Relaxed structures: Hf3Fe

Biaxial strain was applied to Hf3Fe in the (001) plane. Positive strain is tensile. The atoms and the rest of the lattice relaxed, so that the only stress is the imposed one.

Hf3Fe (Cmcm), +1% biaxial strain in the (001) plane, relaxed in r2SCAN (VASP):
{"group": "Cmcm", "cell": {"a": 3.251, "b": 10.926, "c": 8.658}, "sites": [["Fe", "4c", 0, 0.2404, 0.75], ["Hf", "4c", 0, 0.0723, 0.25], ["Hf", "8f", 0, 0.3613, 0.0631]]}

Hf3Fe (Cmcm), +1% biaxial strain in the (001) plane, relaxed in PBEsol (GPAW):
{"group": "Cmcm", "cell": {"a": 3.262, "b": 10.788, "c": 8.561}, "sites": [["Fe", "4c", 0, 0.2383, 0.25], ["Hf", "4c", 0, 0.0714, 0.75], ["Hf", "8f", 0, 0.3616, 0.56]]}

Hf3Fe (Cmcm), +2% biaxial strain in the (001) plane, relaxed in r2SCAN (VASP):
{"group": "Cmcm", "cell": {"a": 3.283, "b": 11.034, "c": 8.564}, "sites": [["Fe", "4c", 0, 0.2421, 0.75], ["Hf", "4c", 0, 0.071, 0.25], ["Hf", "8f", 0, 0.3607, 0.0633]]}

Hf3Fe (Cmcm), +2% biaxial strain in the (001) plane, relaxed in PBEsol (GPAW):
{"group": "Cmcm", "cell": {"a": 3.295, "b": 10.895, "c": 8.457}, "sites": [["Fe", "4c", 0, 0.24, 0.75], ["Hf", "4c", 0, 0.0699, 0.25], ["Hf", "8f", 0, 0.3611, 0.0603]]}

Hf3Fe (Cmcm), +3% biaxial strain in the (001) plane, relaxed in r2SCAN (VASP):
{"group": "Cmcm", "cell": {"a": 3.315, "b": 11.142, "c": 8.468}, "sites": [["Fe", "4c", 0, 0.2435, 0.25], ["Hf", "4c", 0, 0.0697, 0.75], ["Hf", "8f", 0, 0.3602, 0.5633]]}

Hf3Fe (Cmcm), +3% biaxial strain in the (001) plane, relaxed in PBEsol (GPAW):
{"group": "Cmcm", "cell": {"a": 3.327, "b": 11.002, "c": 8.347}, "sites": [["Fe", "4c", 0, 0.2414, 0.75], ["Hf", "4c", 0, 0.0682, 0.25], ["Hf", "8f", 0, 0.3606, 0.0604]]}

Hf3Fe (Cmcm), +3% biaxial strain in the (001) plane, other dimensions held, relaxed in r2SCAN (VASP):
{"group": "Cmcm", "cell": {"a": 3.315, "b": 11.142, "c": 8.754}, "sites": [["Fe", "4c", 0, 0.2414, 0.25], ["Hf", "4c", 0, 0.0746, 0.75], ["Hf", "8f", 0, 0.36, 0.5652]]}

Hf3Fe (Cmcm), +3% biaxial strain in the (001) plane, other dimensions held, relaxed in PBEsol (GPAW):
{"group": "Cmcm", "cell": {"a": 3.327, "b": 11.002, "c": 8.661}, "sites": [["Fe", "4c", 0, 0.2395, 0.75], ["Hf", "4c", 0, 0.0737, 0.25], ["Hf", "8f", 0, 0.3602, 0.0624]]}
